LaNiNb2O7I (P4/mmm)

LaNiNb2O7I was derived from LaCuNb2O7Cl (P4/mmm) by replacing Cu by Ni, then replacing Cl by I.

Method
r2SCAN: meta-GGA DFT (VASP), gave the structure
MACE-MPA-0: machine-learned potential, relaxed for itself

Computing times, on virtual CPUs of a shared AMD EPYC server
Method | k-points | One run
r2SCAN (VASP) | 9×9×3 | not given
r2SCAN (GPAW) | 9×9×3 | 13 min on 8 CPUs
MS-PBEl (VASP) | 9×9×3 | not given
HSE06 (VASP) | 5×5×2 | not given
MACE-MPA-0 | n/a | under 1 s on 1 CPU
PBEsol+DMFT (w2dynamics) | 10×10×4 | not given
One run is the wall time to compute the 12-atom cell from scratch, at fixed geometry with those k-points, plus any analysis of its bands, orbitals and charges, which differs between methods. DMFT's k-points and times are for primitive cells, which can have fewer atoms, and one run covers its bands and all the iterations of its loop.

A machine-learned potential finds that this structure, once disturbed, distorts and gains at least 9 meV per atom. The properties listed below are for a state with no moment on Ni. The formation energy's elemental references include the I2 molecule. The density of states is a broadened average over interpolated bands, and can be 20% or more from the value at the Fermi level itself.

Properties
Property | r2SCAN | MACE-MPA-0
Formation energy (eV/atom) | −2.702 | n/a
Volume per atom (Å³) | 14.82 | 15.83
Bulk modulus (GPa) | n/a | 140
Density of states within 0.4 eV of E_F (states/eV per atom) | 0.13 | n/a

It has no band gap in r2SCAN. Dynamical mean-field theory (PBEsol+DMFT in w2dynamics; U = 8.9 eV and J = 0.93 eV on Ni d; a static U of 3 eV on I p and 8 eV on O p; no 4f states) describes the paramagnet at 600 K. Such results depend on U and J, and a gap is typically 0.6 eV off. The paramagnet is an insulator, whose states are 48% Ni d just below the gap and 1% just above. It has a gap of about 0.3 eV and unscreened d moments of up to 1.8 μB.

Stability
At 0 K, MACE-MPA-0 finds it unstable, with imaginary vibration at the zone centre (down to 58i cm⁻¹).

Structure
data_LaNiNb2O7I
_symmetry_space_group_name_H-M 'P4/mmm'
_symmetry_Int_Tables_number 123
_cell_length_a 3.907
_cell_length_b 3.907
_cell_length_c 11.65
_cell_angle_alpha 90
_cell_angle_beta 90
_cell_angle_gamma 90
loop_
_atom_site_label
_atom_site_fract_x
_atom_site_fract_y
_atom_site_fract_z
O1 0.5 0.5 0
O2 0.5 0.5 0.3438
O3 0 0.5 0.1552
I1 0 0 0.5
Ni1 0.5 0.5 0.5
Nb1 0.5 0.5 0.1908
La1 0 0 0